Al3InGa4O12 (P-3m1)

Al3InGa4O12 was derived from InGaS3 (P63/mmc; itself made from InGaO3 by substitution) by replacing S by O, then replacing 75% of the In by Al in an ordered pattern. Its cell repeats the parent's along one axis only, so it is a superlattice, whose gap and energy can be far from those of a well-mixed alloy.

PBE: plane-wave DFT (VASP), gave the structure
HSE06@PBE: hybrid DFT (GPAW), at the PBE geometry
MACE-MPA-0: machine-learned potential, relaxed for itself

Computing times, on virtual CPUs of a shared server
Method | k-points | One run
PBE (VASP) | 7×7×1 | not given
HSE06@PBE (GPAW) | 4×4×1 | 2.2 min on 4 CPUs
MACE-MPA-0 | n/a | under 1 s on 1 CPU
One run is the wall time to compute the 20-atom cell from scratch, at fixed geometry with those k-points, plus any analysis of its bands, orbitals and charges, which differs between methods.

data_Al3InGa4O12
_symmetry_space_group_name_H-M 'P-3m1'
_symmetry_Int_Tables_number 164
_cell_length_a 3.186
_cell_length_b 3.186
_cell_length_c 24.082
_cell_angle_alpha 90
_cell_angle_beta 90
_cell_angle_gamma 120
loop_
_atom_site_label
_atom_site_fract_x
_atom_site_fract_y
_atom_site_fract_z
O1 0.3333 0.6667 0.207
O2 0.6667 0.3333 0.2824
O3 0.6667 0.3333 0.4517
O4 0.3333 0.6667 0.0376
O5 0 0 0.1223
O6 0 0 0.367
Ga1 0.6667 0.3333 0.3671
Ga2 0.3333 0.6667 0.1223
Al1 0 0 0.2447
Al2 0 0 0
In1 0 0 0.5

At 0 K, MACE-MPA-0 finds no imaginary vibration in a supercell of 80 atoms.

Band gap (eV): PBE gives 2.20, HSE06@PBE gives 3.72
Formation energy (eV/atom): PBE gives −2.105, MACE-MPA-0 gives −2.266
Volume per atom (Å³): PBE gives 10.58, MACE-MPA-0 gives 10.55
Bulk modulus (GPa): MACE-MPA-0 gives 185

In PBE the gap is nearly direct in this ordered cell; the valence edge is mainly O p; the conduction edge is mainly O s and Ga s.